Relaxed structures: Sr2ZrPbO6

In Sr2ZrPbO6, every Pb atom was replaced by Sn or Hf. Each began in the structure of Sr2ZrPbO6, and the atoms and the lattice relaxed within its symmetry.

Sr2ZrSnO6 (I4/m), held on the lattice of Sr2ZrPbO6, relaxed in PBEsol (Quantum ESPRESSO):
{"group": "I4/m", "cell": {"a": 5.793, "c": 8.418}, "sites": [["O", "4e", 0, 0, 0.2497], ["O", "8h", 0.197, 0.6987, 0], ["Sn", "2a", 0, 0, 0], ["Sr", "4d", 0, 0.5, 0.25], ["Zr", "2b", 0, 0, 0.5]]}
